Relaxed structures: Sn4S5Se3

A uniaxial stress strained Sn4S5Se3 along [010]. Positive strain is tensile. Indices refer to the conventional cell of the ordered crystal (Cm). On the cubic axes of the simpler crystal in which S and Se aren't told apart, [010] is of the type <110>. The atoms and the rest of the lattice relaxed, so that the only stress is the imposed one.

Sn4S5Se3 (Cm), -1.2% uniaxial strain along [010], relaxed in PBEsol (GPAW):
{"group": "Cm", "cell": {"a": 12.871, "b": 7.327, "c": 7.467, "beta": 124.76}, "sites": [["S", "2a", 0.1171, 0.5, 0.8605], ["S", "2a", 0.1271, 0, 0.8711], ["S", "2a", 0.1281, 0, 0.3887], ["S", "4b", 0.3773, 0.2446, 0.3793], ["Se", "2a", 0.1272, 0.5, 0.3661], ["Se", "4b", 0.377, 0.2628, 0.8788], ["Sn", "2a", 0.373, 0, 0.1264], ["Sn", "2a", 0.3737, 0, 0.6231], ["Sn", "4b", 0.1226, 0.2505, 0.624]]}

Sn4S5Se3 (Cm), -2.4% uniaxial strain along [010], relaxed in PBEsol (GPAW):
{"group": "Cm", "cell": {"a": 12.915, "b": 7.238, "c": 7.47, "beta": 124.65}, "sites": [["S", "2a", 0.1163, 0.5, 0.8609], ["S", "2a", 0.1279, 0, 0.873], ["S", "2a", 0.1288, 0, 0.3884], ["S", "4b", 0.3782, 0.2471, 0.3801], ["Se", "2a", 0.1263, 0.5, 0.3641], ["Se", "4b", 0.3762, 0.2652, 0.8779], ["Sn", "2a", 0.3731, 0, 0.1265], ["Sn", "2a", 0.3736, 0, 0.6228], ["Sn", "4b", 0.1227, 0.2505, 0.6242]]}

Sn4S5Se3 (Cm), -3.6% uniaxial strain along [010], relaxed in PBEsol (GPAW):
{"group": "Cm", "cell": {"a": 12.958, "b": 7.149, "c": 7.475, "beta": 124.55}, "sites": [["S", "2a", 0.1155, 0.5, 0.8614], ["S", "2a", 0.1287, 0, 0.8749], ["S", "2a", 0.1294, 0, 0.3881], ["S", "4b", 0.379, 0.2496, 0.3808], ["Se", "2a", 0.1255, 0.5, 0.3621], ["Se", "4b", 0.3754, 0.2675, 0.877], ["Sn", "2a", 0.3732, 0, 0.1267], ["Sn", "2a", 0.3734, 0, 0.6224], ["Sn", "4b", 0.1227, 0.2506, 0.6244]]}

Sn4S5Se3 (Cm), -3.6% uniaxial strain along [010], other dimensions held, relaxed in PBEsol (GPAW):
{"group": "Cm", "cell": {"a": 12.82, "b": 7.149, "c": 7.463, "beta": 124.84}, "sites": [["S", "2a", 0.1175, 0.5, 0.8635], ["S", "2a", 0.1266, 0, 0.873], ["S", "2a", 0.1272, 0, 0.3857], ["S", "4b", 0.3769, 0.2496, 0.3788], ["Se", "2a", 0.1278, 0.5, 0.3641], ["Se", "4b", 0.3777, 0.2674, 0.8793], ["Sn", "2a", 0.3731, 0, 0.1265], ["Sn", "2a", 0.3732, 0, 0.6224], ["Sn", "4b", 0.1227, 0.2507, 0.6243]]}
